Tetragonal Y4AuAl3 from first principles

The starting structure is a calculated one from the Alexandria database (agm005925968).

The geometry is from r2SCAN (our DFT code, 500 eV cutoff) under symmetry constraints. Single-point runs followed with the hybrid HSE06 (our DFT code). Values from PBEsol (our DFT code) and the machine-learned potential PET-MAD-S 1.6 follow a separate relaxation.

Computing times, on virtual CPUs of a shared AMD EPYC server
Method | k-points | One run
r2SCAN (our DFT code) | 10×10×3 | 49 s on 1 CPU
r2SCAN (VASP) | 10×10×3 | not given
PBEsol (our DFT code) | 10×10×3 | 54 s on 1 CPU
r2SCAN+SOC (our DFT code) | 10×10×3 | 58 s on 2 CPUs
TM (VASP) | 10×10×3 | not given
HSE06 (our DFT code) | 10×10×3 | 88 s on 6 CPUs
PET-MAD-S 1.6 | n/a | under 1 s on 1 CPU
One run is the wall time to compute the 8-atom cell from scratch, at fixed geometry with those k-points, plus any analysis of its bands, orbitals and charges, which differs between methods.

HSE06 tends to make a metal's bands too wide and its moments too large, so a GGA is often nearer to measurement. The density of states is a broadened average over interpolated bands, and can be 20% or more from the value at the Fermi level itself.

Property | r2SCAN | HSE06 | PBEsol | PET-MAD-S 1.6
Formation energy (eV/atom) | −0.566 | n/a | −0.531 | −0.570
Volume per atom (Å³) | 23.43 | n/a | 22.68 | 23.33
Bulk modulus (GPa) | n/a | n/a | 73 | 66
Density of states at E_F (states/eV per atom) | 0.59 | 0.48 | 0.69 | n/a
Shear modulus (GPa) | n/a | n/a | 35 | 34
Debye temperature from elasticity (K) | n/a | n/a | 286 | 287
Highest phonon at Γ (cm⁻¹) | n/a | n/a | 236 | 241

It has no band gap in r2SCAN, and the states at the Fermi level are mainly Y d. It has none in HSE06 either.

At 0 K, PBEsol finds no imaginary vibration at the zone centre.

data_Y4AuAl3
_symmetry_space_group_name_H-M 'P4/mmm'
_symmetry_Int_Tables_number 123
_cell_length_a 3.606
_cell_length_b 3.606
_cell_length_c 14.411
_cell_angle_alpha 90
_cell_angle_beta 90
_cell_angle_gamma 90
loop_
_atom_site_label
_atom_site_fract_x
_atom_site_fract_y
_atom_site_fract_z
Al1 0.5 0.5 0.5
Al2 0.5 0.5 0.2508
Y1 0 0 0.1222
Y2 0 0 0.3749
Au1 0.5 0.5 0